Relaxed structures: Mg6CdZnO8

One point defect at a time was put into Mg6CdZnO8: Mg vacancy (site 1 of 3); Zn-on-Mg antisite (site 2 of 3). The perfect cell has 32 atoms. Its lattice was held, and the atoms relaxed.

A neutral Mg vacancy (site 1 of 3) in Mg6CdZnO8 (P4/mmm), 32-atom cell, spin-polarized, relaxed in PBE (VASP):
{"group": "I4/mmm", "cell": {"a": 6.171, "c": 17.36}, "sites": [["Cd", "4d", 0, 0.5, 0.25], ["Mg", "2b", 0, 0, 0.5], ["Mg", "4c", 0, 0.5, 0], ["Mg", "16m", 0.2443, 0.2443, 0.1175], ["O", "4e", 0, 0, 0.136], ["O", "4e", 0, 0, 0.3707], ["O", "8f", 0.25, 0.25, 0.25], ["O", "8g", 0, 0.5, 0.1175], ["O", "8h", 0.2348, 0.2348, 0.5], ["Zn", "4e", 0, 0, 0.2529]]}

A neutral Zn-on-Mg antisite (site 2 of 3) in Mg6CdZnO8 (P4/mmm), 32-atom cell, relaxed in PBE (VASP):
{"group": "I4/mmm", "cell": {"a": 6.171, "c": 17.36}, "sites": [["Cd", "4e", 0, 0, 0.2492], ["Mg", "2a", 0, 0, 0], ["Mg", "4c", 0, 0.5, 0], ["Mg", "16m", 0.2498, 0.2498, 0.1218], ["O", "4e", 0, 0, 0.1168], ["O", "4e", 0, 0, 0.3827], ["O", "8f", 0.25, 0.25, 0.25], ["O", "8g", 0, 0.5, 0.1233], ["O", "8h", 0.2455, 0.2455, 0], ["Zn", "2b", 0, 0, 0.5], ["Zn", "4d", 0, 0.5, 0.25]]}
